Relaxed structures: CoCu6

In CoCu6, every Co atom was replaced by Al, Ni or Ir. Each began in the structure of CoCu6, and the atoms and the lattice relaxed within its symmetry.

AlCu6 (C2/m), relaxed in PBEsol:
{"group": "C2/m", "cell": {"a": 8.465, "b": 2.626, "c": 7.411, "beta": 93.83}, "sites": [["Al", "2b", 0, 0.5, 0], ["Cu", "4i", 0.07, 0, 0.2898], ["Cu", "4i", 0.144, 0.5, 0.5703], ["Cu", "4i", 0.215, 0, 0.8537]]}

NiCu6 (C2/m), relaxed in PBEsol:
{"group": "C2/m", "cell": {"a": 8.313, "b": 2.508, "c": 7.519, "beta": 95.71}, "sites": [["Cu", "4i", 0.0718, 0, 0.2822], ["Cu", "4i", 0.1424, 0.5, 0.571], ["Cu", "4i", 0.2126, 0, 0.859], ["Ni", "2b", 0, 0.5, 0]]}

AlCu6 (C2/m), held on the lattice of CoCu6, relaxed in PBEsol:
{"group": "C2/m", "cell": {"a": 8.336, "b": 2.483, "c": 7.6, "beta": 96.25}, "sites": [["Al", "2b", 0, 0.5, 0], ["Cu", "4i", 0.0715, 0, 0.2884], ["Cu", "4i", 0.1433, 0.5, 0.5701], ["Cu", "4i", 0.2133, 0, 0.8542]]}
